Relaxed structures: GeSi2

In GeSi2, one Ge atom in 12 was replaced by Ga or Sb. All runs used one cell of 36 atoms, in which the atoms and the lattice relaxed.

Ga substituting for Ge in GeSi2 (P63/mmc), 1 in 12, relaxed in r2SCAN (VASP):
{"group": "P31m", "cell": {"a": 6.705, "c": 19.336}, "sites": [["Ga", "1a", 0, 0, 0.0262], ["Ge", "1a", 0, 0, 0.4762], ["Ge", "2b", "1/3", "2/3", 0.023], ["Ge", "2b", "1/3", "2/3", 0.4769], ["Ge", "3c", 0, 0.6672, 0.5234], ["Ge", "3c", 0, 0.6702, 0.9757], ["Si", "1a", 0, 0, 0.1491], ["Si", "1a", 0, 0, 0.3516], ["Si", "1a", 0, 0, 0.6887], ["Si", "1a", 0, 0, 0.8115], ["Si", "2b", "1/3", "2/3", 0.1479], ["Si", "2b", "1/3", "2/3", 0.3526], ["Si", "2b", "1/3", "2/3", 0.688], ["Si", "2b", "1/3", "2/3", 0.8106], ["Si", "3c", 0, 0.6652, 0.8518], ["Si", "3c", 0, 0.6654, 0.3118], ["Si", "3c", 0, 0.667, 0.1891], ["Si", "3c", 0, 0.6672, 0.6478]]}

Ga substituting for Ge in GeSi2 (P63/mmc), 1 in 12, relaxed in PBEsol (GPAW):
{"group": "P31m", "cell": {"a": 6.709, "c": 19.359}, "sites": [["Ga", "1a", 0, 0, 0.9736], ["Ge", "1a", 0, 0, 0.5242], ["Ge", "2b", "1/3", "2/3", 0.5231], ["Ge", "2b", "1/3", "2/3", 0.9771], ["Ge", "3c", 0, 0.33, 0.0245], ["Ge", "3c", 0, 0.3326, 0.4764], ["Si", "1a", 0, 0, 0.1884], ["Si", "1a", 0, 0, 0.311], ["Si", "1a", 0, 0, 0.6489], ["Si", "1a", 0, 0, 0.85], ["Si", "2b", "1/3", "2/3", 0.1896], ["Si", "2b", "1/3", "2/3", 0.312], ["Si", "2b", "1/3", "2/3", 0.6475], ["Si", "2b", "1/3", "2/3", 0.852], ["Si", "3c", 0, 0.3326, 0.352], ["Si", "3c", 0, 0.3334, 0.8108], ["Si", "3c", 0, 0.3349, 0.6882], ["Si", "3c", 0, 0.335, 0.1485]]}

Sb substituting for Ge in GeSi2 (P63/mmc), 1 in 12, relaxed in r2SCAN (VASP):
{"group": "P31m", "cell": {"a": 6.752, "c": 19.322}, "sites": [["Ge", "1a", 0, 0, 0.4768], ["Ge", "2b", "1/3", "2/3", 0.0255], ["Ge", "2b", "1/3", "2/3", 0.4777], ["Ge", "3c", 0, 0.6438, 0.9727], ["Ge", "3c", 0, 0.6674, 0.5229], ["Sb", "1a", 0, 0, 0.0234], ["Si", "1a", 0, 0, 0.1578], ["Si", "1a", 0, 0, 0.3518], ["Si", "1a", 0, 0, 0.688], ["Si", "1a", 0, 0, 0.8112], ["Si", "2b", "1/3", "2/3", 0.1506], ["Si", "2b", "1/3", "2/3", 0.3528], ["Si", "2b", "1/3", "2/3", 0.6864], ["Si", "2b", "1/3", "2/3", 0.8088], ["Si", "3c", 0, 0.663, 0.1908], ["Si", "3c", 0, 0.6645, 0.848], ["Si", "3c", 0, 0.6655, 0.3135], ["Si", "3c", 0, 0.6674, 0.6478]]}

Sb substituting for Ge in GeSi2 (P63/mmc), 1 in 12, relaxed in PBEsol (GPAW):
{"group": "P31m", "cell": {"a": 6.755, "c": 19.323}, "sites": [["Ge", "1a", 0, 0, 0.5234], ["Ge", "2b", "1/3", "2/3", 0.5223], ["Ge", "2b", "1/3", "2/3", 0.9742], ["Ge", "3c", 0, 0.6443, 0.0274], ["Ge", "3c", 0, 0.6675, 0.477], ["Sb", "1a", 0, 0, 0.9764], ["Si", "1a", 0, 0, 0.1888], ["Si", "1a", 0, 0, 0.3119], ["Si", "1a", 0, 0, 0.6486], ["Si", "1a", 0, 0, 0.8423], ["Si", "2b", "1/3", "2/3", 0.1912], ["Si", "2b", "1/3", "2/3", 0.3136], ["Si", "2b", "1/3", "2/3", 0.6475], ["Si", "2b", "1/3", "2/3", 0.849], ["Si", "3c", 0, 0.663, 0.8092], ["Si", "3c", 0, 0.6647, 0.1523], ["Si", "3c", 0, 0.6655, 0.6866], ["Si", "3c", 0, 0.6675, 0.3518]]}
